Relaxed structures from a DFT study of Li on Ge's site in Ge (Fd-3m); Li relaxed off the site, like an interstitial beside a vacancy

They can include metastable forms, forms that only their symmetry keeps from distorting, and reference structures, such as a clean host or a free molecule. Many lattices were held, and may come from another functional.

A supercell with the defect (63 Ge and 1 Li atoms, charge -3), relaxed in r2SCAN:
64
Lattice="0 0 11.3609 0 -11.3609 0 11.3609 0 0" pbc="T T T"
Ge 0.708 -10.652 0.716
Ge 6.367 -10.662 0.732
Ge 3.536 -7.824 0.73
Ge 0.698 -4.992 0.732
Ge 6.36 -5 0.743
Ge 9.21 -2.149 0.731
Ge 9.186 -7.837 0.76
Ge 3.523 -2.176 0.759
Ge 4.963 -9.24 2.176
Ge 10.647 -9.237 2.156
Ge 2.121 -6.398 2.175
Ge 7.753 -6.436 2.192
Ge 4.924 -3.608 2.192
Ge 10.63 -3.576 2.158
Ge 2.123 -0.715 2.155
Ge 7.784 -0.729 2.158
Ge 9.212 -10.662 3.574
Ge 3.492 -10.629 3.595
Ge 0.734 -7.87 3.595
Ge 9.202 -5 3.585
Ge 6.36 -2.159 3.584
Ge 0.698 -2.149 3.574
Ge 6.277 -7.761 3.668
Ge 3.601 -5.086 3.668
Ge 7.77 -9.241 4.981
Ge 10.665 -6.407 4.992
Ge 2.12 -3.592 4.979
Ge 7.753 -3.608 5.02
Ge 10.604 -0.757 4.997
Ge 4.953 -0.698 4.992
Ge 2.317 -9.045 5.088
Ge 4.645 -6.717 5.299
Ge 0.72 -10.643 6.286
Ge 6.277 -5.085 6.344
Ge 9.215 -7.825 6.406
Ge 9.186 -2.175 6.42
Ge 3.536 -2.148 6.406
Ge 6.352 -10.629 6.454
Ge 0.733 -5.009 6.454
Li 2.378 -8.983 7.569
Ge 4.86 -9.047 7.631
Ge 2.315 -6.502 7.63
Ge 10.675 -9.236 7.819
Ge 7.77 -6.4 7.823
Ge 4.962 -3.593 7.822
Ge 10.644 -3.571 7.821
Ge 2.126 -0.688 7.818
Ge 7.79 -0.716 7.822
Ge 9.228 -10.653 9.237
Ge 3.659 -10.644 9.225
Ge 6.352 -7.87 9.214
Ge 0.719 -7.702 9.226
Ge 3.491 -5.011 9.214
Ge 9.212 -4.992 9.244
Ge 0.707 -2.133 9.237
Ge 6.367 -2.149 9.243
Ge 2.127 -9.235 10.63
Ge 4.953 -6.408 10.644
Ge 7.79 -9.239 10.662
Ge 10.603 -6.415 10.702
Ge 2.122 -3.572 10.66
Ge 7.783 -3.577 10.671
Ge 4.946 -0.758 10.702
Ge 10.639 -0.721 10.667

A supercell with the defect (215 Ge and 1 Li atoms, charge -3), relaxed in r2SCAN:
216
Lattice="0 0 17.0413 0 -17.0413 0 17.0413 0 0" pbc="T T T"
Ge 0.71 -16.33 0.716
Ge 6.372 -16.308 0.733
Ge 12.063 -16.326 0.715
Ge 3.548 -13.49 0.739
Ge 9.207 -13.478 0.735
Ge 14.907 -13.497 0.705
Ge 0.721 -10.659 0.715
Ge 6.386 -10.655 0.733
Ge 12.066 -10.653 0.714
Ge 3.556 -7.825 0.721
Ge 9.225 -7.814 0.716
Ge 14.913 -7.816 0.71
Ge 0.711 -4.97 0.705
Ge 6.385 -4.97 0.72
Ge 12.067 -4.97 0.714
Ge 3.54 -2.126 0.714
Ge 9.22 -2.123 0.72
Ge 14.91 -2.128 0.712
Ge 10.638 -14.906 2.139
Ge 16.334 -14.896 2.132
Ge 13.492 -12.069 2.133
Ge 10.639 -9.239 2.14
Ge 16.335 -9.232 2.131
Ge 2.129 -6.389 2.128
Ge 7.799 -6.396 2.142
Ge 13.488 -6.394 2.132
Ge 16.331 -3.553 2.131
Ge 4.967 -3.538 2.14
Ge 10.642 -3.547 2.136
Ge 2.142 -0.693 2.145
Ge 7.8 -0.695 2.142
Ge 13.483 -0.706 2.134
Ge 4.968 -14.895 2.184
Ge 2.131 -12.055 2.163
Ge 7.76 -12.098 2.181
Ge 4.941 -9.26 2.162
Ge 14.912 -16.329 3.544
Ge 0.712 -2.13 3.543
Ge 3.49 -16.278 3.592
Ge 9.209 -16.309 3.57
Ge 0.742 -13.533 3.564
Ge 12.069 -13.489 3.556
Ge 3.617 -10.735 3.629
Ge 9.208 -10.656 3.555
Ge 14.924 -10.661 3.556
Ge 0.721 -7.815 3.552
Ge 6.385 -7.831 3.555
Ge 12.066 -7.816 3.552
Ge 3.552 -4.971 3.553
Ge 9.221 -4.97 3.556
Ge 14.91 -4.974 3.552
Ge 6.373 -2.105 3.569
Ge 12.062 -2.126 3.556
Ge 6.275 -13.407 3.666
Ge 2.133 -9.259 4.947
Ge 7.758 -14.895 4.973
Ge 13.499 -14.903 4.977
Ge 10.635 -12.073 4.977
Ge 16.371 -12.067 4.962
Ge 7.777 -9.261 4.999
Ge 13.495 -9.235 4.968
Ge 4.966 -6.401 4.976
Ge 10.64 -6.398 4.974
Ge 16.334 -6.395 4.968
Ge 13.475 -3.562 4.971
Ge 2.134 -3.541 4.975
Ge 7.802 -3.538 4.974
Ge 4.962 -0.655 4.979
Ge 10.638 -0.699 4.975
Ge 16.304 -0.737 4.966
Ge 2.301 -14.694 5.079
Ge 4.65 -12.323 5.289
Ge 0.732 -16.314 6.257
Ge 6.31 -10.735 6.324
Ge 12.071 -16.325 6.391
Ge 9.202 -13.49 6.393
Ge 14.945 -13.489 6.383
Ge 0.777 -10.696 6.417
Ge 12.073 -10.657 6.388
Ge 3.555 -7.843 6.385
Ge 9.218 -7.826 6.384
Ge 14.923 -7.823 6.392
Ge 0.717 -4.974 6.388
Ge 6.388 -4.971 6.389
Ge 12.064 -4.984 6.392
Ge 3.555 -2.105 6.387
Ge 9.227 -2.126 6.401
Ge 14.895 -2.149 6.391
Ge 6.35 -16.279 6.451
Ge 2.404 -12.205 7.536
Li 2.371 -14.714 7.57
Ge 4.862 -14.695 7.64
Ge 10.64 -14.903 7.808
Ge 16.383 -14.905 7.801
Ge 7.777 -12.056 7.81
Ge 13.504 -12.077 7.802
Ge 4.992 -9.259 7.807
Ge 16.36 -9.256 7.784
Ge 10.65 -9.232 7.811
Ge 2.14 -6.403 7.801
Ge 7.813 -6.389 7.812
Ge 13.499 -6.395 7.804
Ge 4.967 -3.541 7.807
Ge 10.654 -3.549 7.809
Ge 16.341 -3.546 7.811
Ge 2.14 -0.662 7.802
Ge 7.798 -0.693 7.8
Ge 13.497 -0.701 7.813
Ge 3.684 -16.314 9.209
Ge 9.226 -16.331 9.232
Ge 14.937 -16.316 9.214
Ge 6.377 -13.535 9.199
Ge 12.074 -13.491 9.224
Ge 0.771 -13.367 9.171
Ge 3.523 -10.696 9.164
Ge 9.225 -10.659 9.219
Ge 14.926 -10.652 9.22
Ge 0.719 -7.828 9.221
Ge 6.388 -7.815 9.219
Ge 12.078 -7.814 9.226
Ge 3.554 -4.974 9.223
Ge 9.236 -4.97 9.23
Ge 14.921 -4.974 9.226
Ge 0.728 -2.107 9.214
Ge 6.399 -2.129 9.229
Ge 12.075 -2.127 9.23
Ge 2.141 -14.906 10.599
Ge 7.809 -14.896 10.649
Ge 13.498 -14.913 10.643
Ge 4.978 -12.068 10.611
Ge 10.648 -12.07 10.649
Ge 16.333 -12.079 10.649
Ge 2.156 -9.256 10.621
Ge 7.809 -9.232 10.647
Ge 13.497 -9.238 10.644
Ge 4.973 -6.395 10.649
Ge 10.653 -6.394 10.65
Ge 16.341 -6.401 10.642
Ge 13.496 -3.551 10.647
Ge 2.131 -3.546 10.641
Ge 16.338 -0.703 10.645
Ge 7.81 -3.553 10.652
Ge 4.976 -0.736 10.679
Ge 10.649 -0.707 10.65
Ge 0.728 -16.317 12.046
Ge 3.558 -13.49 12.038
Ge 6.398 -16.329 12.072
Ge 12.074 -16.33 12.067
Ge 9.236 -13.496 12.075
Ge 14.913 -13.493 12.07
Ge 0.721 -10.653 12.056
Ge 6.384 -10.662 12.058
Ge 12.074 -10.656 12.068
Ge 3.548 -7.824 12.058
Ge 9.23 -7.816 12.069
Ge 14.918 -7.818 12.064
Ge 0.715 -4.974 12.061
Ge 6.389 -4.974 12.073
Ge 12.074 -4.972 12.069
Ge 3.551 -2.148 12.087
Ge 9.229 -2.129 12.073
Ge 14.918 -2.129 12.065
Ge 4.966 -14.904 13.485
Ge 10.654 -14.91 13.498
Ge 16.34 -14.913 13.485
Ge 2.139 -12.078 13.479
Ge 7.808 -12.069 13.49
Ge 13.489 -12.077 13.494
Ge 4.972 -9.235 13.487
Ge 10.65 -9.235 13.492
Ge 16.339 -9.238 13.486
Ge 2.137 -6.395 13.483
Ge 7.809 -6.394 13.495
Ge 13.495 -6.394 13.488
Ge 4.97 -3.561 13.508
Ge 10.65 -3.55 13.493
Ge 16.336 -3.551 13.486
Ge 2.13 -0.701 13.486
Ge 7.808 -0.706 13.501
Ge 13.494 -0.709 13.489
Ge 3.551 -16.326 14.913
Ge 9.227 -16.326 14.919
Ge 14.916 -16.33 14.908
Ge 0.717 -13.491 14.909
Ge 6.386 -13.488 14.914
Ge 12.065 -13.488 14.918
Ge 3.553 -10.657 14.91
Ge 9.228 -10.653 14.917
Ge 14.914 -10.656 14.908
Ge 0.715 -7.813 14.904
Ge 6.389 -7.817 14.916
Ge 12.071 -7.813 14.911
Ge 3.549 -4.983 14.918
Ge 9.228 -4.97 14.915
Ge 14.914 -4.971 14.908
Ge 0.712 -2.126 14.907
Ge 6.385 -2.126 14.921
Ge 12.07 -2.127 14.913
Ge 2.134 -14.903 16.343
Ge 7.803 -14.906 16.345
Ge 13.485 -14.91 16.329
Ge 4.964 -12.073 16.347
Ge 10.638 -12.076 16.345
Ge 16.333 -12.071 16.334
Ge 2.13 -9.232 16.331
Ge 7.802 -9.239 16.343
Ge 13.49 -9.235 16.333
Ge 4.967 -6.397 16.342
Ge 10.647 -6.393 16.336
Ge 16.333 -6.394 16.329
Ge 2.132 -3.548 16.328
Ge 7.805 -3.548 16.341
Ge 13.49 -3.55 16.333
Ge 4.967 -0.7 16.346
Ge 10.645 -0.708 16.338
Ge 16.333 -0.707 16.334

A supercell with the defect (63 Ge and 1 Li atoms, charge -3), relaxed in HSE06 with r2SCAN's correction to the forces for the k-mesh:
64
Lattice="0 0 11.3504 0 -11.3504 0 11.3504 0 0" pbc="T T T"
Ge 0.728 -10.625 0.691
Ge 6.382 -10.635 0.711
Ge 3.552 -7.8 0.708
Ge 9.197 -7.815 0.739
Ge 0.717 -4.97 0.711
Ge 6.373 -4.979 0.72
Ge 3.54 -2.157 0.738
Ge 9.221 -2.131 0.708
Ge 10.657 -9.211 2.135
Ge 10.638 -3.554 2.137
Ge 2.138 -0.694 2.134
Ge 7.795 -0.711 2.137
Ge 4.976 -9.212 2.154
Ge 2.137 -6.373 2.155
Ge 7.763 -6.412 2.171
Ge 4.938 -3.588 2.171
Ge 9.224 -10.636 3.549
Ge 0.717 -2.13 3.549
Ge 3.508 -10.601 3.571
Ge 0.754 -7.846 3.573
Ge 6.289 -7.735 3.644
Ge 3.619 -5.067 3.647
Ge 9.213 -4.979 3.561
Ge 6.374 -2.141 3.56
Ge 7.78 -9.214 4.955
Ge 10.672 -6.383 4.967
Ge 2.136 -3.572 4.955
Ge 7.761 -3.588 4.996
Ge 4.967 -0.68 4.968
Ge 10.612 -0.739 4.973
Ge 2.341 -9.011 5.072
Ge 4.65 -6.707 5.283
Ge 0.739 -10.614 6.256
Ge 6.286 -5.067 6.316
Ge 6.364 -10.602 6.426
Ge 9.226 -7.801 6.379
Ge 0.752 -4.99 6.426
Ge 9.196 -2.158 6.393
Ge 3.551 -2.129 6.379
Li 2.383 -8.968 7.552
Ge 4.864 -9.013 7.593
Ge 2.336 -6.487 7.597
Ge 10.685 -9.208 7.791
Ge 7.779 -6.376 7.796
Ge 4.973 -3.572 7.795
Ge 10.653 -3.55 7.795
Ge 2.141 -0.666 7.792
Ge 7.799 -0.697 7.795
Ge 3.679 -10.615 9.193
Ge 9.24 -10.627 9.207
Ge 6.362 -7.848 9.182
Ge 0.737 -7.675 9.195
Ge 3.506 -4.992 9.183
Ge 9.222 -4.972 9.214
Ge 0.725 -2.113 9.207
Ge 6.38 -2.131 9.213
Ge 2.143 -9.207 10.596
Ge 7.799 -9.212 10.63
Ge 4.965 -6.386 10.614
Ge 7.794 -3.555 10.641
Ge 2.137 -3.55 10.63
Ge 10.646 -0.702 10.638
Ge 10.61 -6.389 10.675
Ge 4.96 -0.738 10.672

A supercell with the defect (63 Ge and 1 Li atoms, charge -3), relaxed in PBEsol with r2SCAN's correction to the forces for the k-mesh:
64
Lattice="0 0 11.4023 0 -11.4023 0 11.4023 0 0" pbc="T T T"
Ge 0.735 -10.669 0.688
Ge 6.412 -10.681 0.71
Ge 9.229 -7.854 0.748
Ge 3.571 -7.833 0.707
Ge 0.723 -4.992 0.71
Ge 6.402 -5.002 0.722
Ge 3.55 -2.175 0.748
Ge 9.266 -2.138 0.711
Ge 10.713 -9.252 2.147
Ge 10.689 -3.569 2.146
Ge 2.149 -0.688 2.147
Ge 7.831 -0.711 2.146
Ge 5.001 -9.251 2.164
Ge 2.15 -6.4 2.164
Ge 7.786 -6.441 2.191
Ge 4.959 -3.615 2.191
Ge 9.267 -10.681 3.565
Ge 3.522 -10.633 3.597
Ge 0.771 -7.882 3.597
Ge 9.255 -5.002 3.575
Ge 0.723 -2.137 3.565
Ge 6.402 -2.149 3.575
Ge 6.295 -7.765 3.682
Ge 3.64 -5.11 3.682
Ge 7.813 -9.251 4.976
Ge 10.725 -6.41 4.987
Ge 2.15 -3.587 4.976
Ge 7.786 -3.615 5.018
Ge 4.99 -0.676 4.987
Ge 10.653 -0.747 4.995
Ge 2.394 -9.006 5.13
Ge 4.624 -6.781 5.353
Ge 0.751 -10.653 6.264
Ge 6.295 -5.11 6.337
Ge 9.27 -7.833 6.406
Ge 9.229 -2.175 6.427
Ge 3.571 -2.134 6.406
Ge 6.38 -10.633 6.455
Ge 0.771 -5.024 6.455
Ge 4.847 -9.006 7.583
Ge 2.394 -6.553 7.583
Li 2.31 -9.09 7.667
Ge 10.743 -9.245 7.821
Ge 7.813 -6.4 7.827
Ge 5.001 -3.587 7.827
Ge 10.713 -3.57 7.828
Ge 2.156 -0.658 7.821
Ge 7.83 -0.688 7.828
Ge 3.713 -10.653 9.226
Ge 9.289 -10.669 9.242
Ge 6.38 -7.882 9.206
Ge 0.751 -7.691 9.226
Ge 3.522 -5.024 9.206
Ge 0.735 -2.115 9.242
Ge 9.267 -4.992 9.254
Ge 6.412 -2.137 9.254
Ge 2.156 -9.245 10.637
Ge 7.83 -9.252 10.666
Ge 4.99 -6.41 10.655
Ge 10.653 -6.418 10.726
Ge 2.149 -3.57 10.666
Ge 7.831 -3.569 10.69
Ge 4.982 -0.747 10.726
Ge 10.696 -0.704 10.683
